Relaxed structures: Zr3Cu4Si2

The amount of As in Zr3Cu4Si2 was varied, by putting it in place of one Si atom in cells of 27 and 18 atoms. In each cell the atoms and the lattice relaxed.

Zr3Cu4Si2 (P-62m), relaxed in PBE (VASP):
{"group": "P-62m", "cell": {"a": 6.387, "c": 3.994}, "sites": [["Cu", "1b", 0, 0, 0.5], ["Cu", "3f", 0, 0.2472, 0], ["Si", "2c", "1/3", "2/3", 0], ["Zr", "3g", 0, 0.5872, 0.5]]}

As substituting for Si in Zr3Cu4Si2 (P-62m), 16.7% As, relaxed in PBE (VASP):
{"group": "R3", "cell": {"a": 11.077, "c": 11.998}, "sites": [["As", "3a", 0, 0, 0.3332], ["Cu", "9b", 0.0003, 0.3334, 0.5], ["Cu", "9b", 0.1608, 0.4076, 0.9999], ["Cu", "9b", 0.1648, 0.4158, 0.3333], ["Cu", "9b", 0.1658, 0.4158, 0.6668], ["Si", "3a", 0, 0, 0.0005], ["Si", "3a", 0, 0, 0.6662], ["Si", "9b", 0.001, 0.6668, 0.3333], ["Zr", "9b", 0.0582, 0.8626, 0.8334], ["Zr", "9b", 0.0586, 0.8616, 0.5008], ["Zr", "9b", 0.0588, 0.8613, 0.1658]]}

As substituting for Si in Zr3Cu4Si2 (P-62m), 25% As, relaxed in PBE (VASP):
{"group": "P-6", "cell": {"a": 6.402, "c": 7.998}, "sites": [["As", "1e", "2/3", "1/3", 0], ["Cu", "2g", 0, 0, 0.2512], ["Cu", "3j", 0.0132, 0.2485, 0], ["Cu", "3k", 0.2478, 0.0002, 0.5], ["Si", "1c", "1/3", "2/3", 0], ["Si", "1d", "1/3", "2/3", 0.5], ["Si", "1f", "2/3", "1/3", 0.5], ["Zr", "6l", 0.0024, 0.5889, 0.2527]]}
